TaNbN (P1)

TaNbN was modelled from Nb2N (P-31m) by replacing 50% of the Nb by Ta in an ordered pattern.

VASP relaxed the cell in PBEsol, with PBE PAW potentials (N, Nb_sv, Ta_pv), a 520 eV cutoff, Gaussian smearing of 0.1 eV. A copy was also relaxed with the machine-learned potential PET-MAD-S 1.6.

Computing times, on virtual CPUs of a shared server
Method | k-points | One run
PBEsol (VASP) | 7×7×7 | 3.9 min on 4 CPUs
SCAN (VASP) | 7×7×7 | 5.9 min on 8 CPUs
PET-MAD-S 1.6 | n/a | under 1 s on 1 CPU
One run is the wall time to compute the 9-atom cell from scratch, at fixed geometry with those k-points, plus any analysis of its bands, orbitals and charges, which differs between methods.

The density of states is a broadened average over interpolated bands, and can be 20% or more from the value at the Fermi level itself.

The crystal is triclinic (P1). Its primitive cell in POSCAR format:
TaNbN
1.0
5.2516 0.0059 -0.001
-2.6207 4.563 -0.0001
-0.0009 -0.0007 4.9348
N Ta Nb
3 3 3
Direct
0.6667 0.337 0.5004
0.3333 0.6627 0.5004
0 0.0015 0.9999
0.9987 0.333 0.7511
0.6658 0.6661 0.7552
0.3346 0.3336 0.2454
0.3326 0.999 0.7496
0.0012 0.667 0.2469
0.667 0.0001 0.251

At 0 K, PET-MAD-S 1.6 finds no imaginary vibration in a supercell of 72 atoms. Its PBEsol energy of mixing from Nb2N and Ta2N in the P-31m structure is −5 meV/atom.

Method | Formation energy (eV/atom) | Volume per atom (Å³) | Bulk modulus (GPa) | Density of states within 0.4 eV of E_F (states/eV per atom)
PBEsol | −1.090 | 13.15 | n/a | 0.39
PET-MAD-S 1.6 | −1.058 | 13.42 | 230 | n/a

It has no band gap in PBEsol, and the states at the Fermi level are mainly Nb d and Ta d.